Relaxed structures: CaScAu4Al2

One point defect at a time was put into CaScAu4Al2: Ca vacancy; Sc-on-Ca antisite; Au vacancy (10-fold site). The perfect cell has 32 atoms. Its lattice was held, and the atoms relaxed.

CaScAu4Al2 (R-3m), relaxed in r2SCAN:
{"group": "R-3m", "cell": {"a": 4.527, "c": 25.922}, "sites": [["Al", "6c", 0, 0, 0.2411], ["Au", "6c", 0, 0, 0.1208], ["Au", "6c", 0, 0, 0.3947], ["Ca", "3a", 0, 0, 0], ["Sc", "3b", 0, 0, 0.5]]}

CaScAu4Al2 (R-3m), relaxed in PBEsol:
{"group": "R-3m", "cell": {"a": 4.526, "c": 25.16}, "sites": [["Al", "6c", 0, 0, 0.2426], ["Au", "6c", 0, 0, 0.1224], ["Au", "6c", 0, 0, 0.3925], ["Ca", "3a", 0, 0, 0], ["Sc", "3b", 0, 0, 0.5]]}

A neutral Ca vacancy in CaScAu4Al2 (R-3m), 32-atom cell, relaxed in r2SCAN:
{"group": "R3m", "cell": {"a": 9.055, "c": 25.922}, "sites": [["Al", "3a", 0, 0, 0.2671], ["Al", "3a", 0, 0, 0.7865], ["Al", "9b", 0.0006, 0.5003, 0.7588], ["Al", "9b", 0.1679, 0.3359, 0.5845], ["Au", "3a", 0, 0, 0.106], ["Au", "3a", 0, 0, 0.3896], ["Au", "3a", 0, 0, 0.6047], ["Au", "3a", 0, 0, 0.8888], ["Au", "9b", 0.1679, 0.3359, 0.2196], ["Au", "9b", 0.1683, 0.3365, 0.9432], ["Au", "9b", 0.1696, 0.3391, 0.4551], ["Au", "9b", 0.2207, 0.4413, 0.6832], ["Ca", "9b", 0.1797, 0.3593, 0.342], ["Sc", "3a", 0, 0, 0.4986], ["Sc", "9b", 0.1795, 0.359, 0.8319]]}

A neutral Ca vacancy in CaScAu4Al2 (R-3m), 32-atom cell, relaxed in PBEsol:
{"group": "R3m", "cell": {"a": 9.051, "c": 25.16}, "sites": [["Al", "3a", 0, 0, 0.2157], ["Al", "3a", 0, 0, 0.7382], ["Al", "9b", 0.0031, 0.5015, 0.7512], ["Al", "9b", 0.1669, 0.3339, 0.5804], ["Au", "3a", 0, 0, 0.1094], ["Au", "3a", 0, 0, 0.3982], ["Au", "3a", 0, 0, 0.6194], ["Au", "3a", 0, 0, 0.8881], ["Au", "9b", 0.0005, 0.5002, 0.3849], ["Au", "9b", 0.0033, 0.5016, 0.875], ["Au", "9b", 0.1063, 0.5532, 0.646], ["Au", "9b", 0.1683, 0.3367, 0.4463], ["Ca", "9b", 0.0346, 0.5173, 0.991], ["Sc", "3a", 0, 0, 0.5056], ["Sc", "9b", 0.0194, 0.5097, 0.501]]}

A neutral Sc-on-Ca antisite in CaScAu4Al2 (R-3m), 32-atom cell, relaxed in r2SCAN:
{"group": "R-3m", "cell": {"a": 9.055, "c": 25.922}, "sites": [["Al", "6c", 0, 0, 0.2359], ["Al", "18h", 0.0002, 0.5001, 0.2444], ["Au", "6c", 0, 0, 0.1223], ["Au", "6c", 0, 0, 0.3954], ["Au", "18h", 0.0022, 0.5011, 0.882], ["Au", "18h", 0.015, 0.5075, 0.6084], ["Ca", "9e", 0, 0.5, 0], ["Sc", "3a", 0, 0, 0], ["Sc", "3b", 0, 0, 0.5], ["Sc", "9d", 0, 0.5, 0.5]]}

A neutral Sc-on-Ca antisite in CaScAu4Al2 (R-3m), 32-atom cell, relaxed in PBEsol:
{"group": "R-3m", "cell": {"a": 9.051, "c": 25.16}, "sites": [["Al", "6c", 0, 0, 0.2401], ["Al", "18h", 0.0007, 0.5003, 0.2447], ["Au", "6c", 0, 0, 0.1212], ["Au", "6c", 0, 0, 0.3931], ["Au", "18h", 0.0024, 0.5012, 0.8792], ["Au", "18h", 0.0133, 0.5066, 0.6105], ["Ca", "9e", 0, 0.5, 0], ["Sc", "3a", 0, 0, 0], ["Sc", "3b", 0, 0, 0.5], ["Sc", "9d", 0, 0.5, 0.5]]}

A neutral Au vacancy (10-fold site) in CaScAu4Al2 (R-3m), 32-atom cell, relaxed in r2SCAN:
{"group": "R3m", "cell": {"a": 9.055, "c": 25.922}, "sites": [["Al", "3a", 0, 0, 0.2403], ["Al", "3a", 0, 0, 0.762], ["Al", "9b", 0.0007, 0.5003, 0.2455], ["Al", "9b", 0.0085, 0.5042, 0.7644], ["Au", "3a", 0, 0, 0.1308], ["Au", "3a", 0, 0, 0.6008], ["Au", "3a", 0, 0, 0.8815], ["Au", "9b", 0.0006, 0.5003, 0.8768], ["Au", "9b", 0.0123, 0.5062, 0.1127], ["Au", "9b", 0.167, 0.3341, 0.9393], ["Au", "9b", 0.1675, 0.335, 0.7277], ["Ca", "3a", 0, 0, 0.0028], ["Ca", "9b", 0.0029, 0.5015, 0.9991], ["Sc", "3a", 0, 0, 0.4925], ["Sc", "9b", 0.0149, 0.5075, 0.5001]]}

A neutral Au vacancy (10-fold site) in CaScAu4Al2 (R-3m), 32-atom cell, relaxed in PBEsol:
{"group": "R3m", "cell": {"a": 9.051, "c": 25.16}, "sites": [["Al", "3a", 0, 0, 0.2614], ["Al", "3a", 0, 0, 0.741], ["Al", "9b", 0.1669, 0.3338, 0.5882], ["Al", "9b", 0.1698, 0.3396, 0.0713], ["Au", "3a", 0, 0, 0.3739], ["Au", "3a", 0, 0, 0.6215], ["Au", "3a", 0, 0, 0.8957], ["Au", "9b", 0.0002, 0.5001, 0.6217], ["Au", "9b", 0.1675, 0.335, 0.442], ["Au", "9b", 0.1675, 0.3351, 0.2257], ["Au", "9b", 0.1714, 0.3428, 0.716], ["Ca", "3a", 0, 0, 0.4984], ["Ca", "9b", 0.1718, 0.3436, 0.8328], ["Sc", "3a", 0, 0, 0.0063], ["Sc", "9b", 0.1708, 0.3416, 0.3336]]}
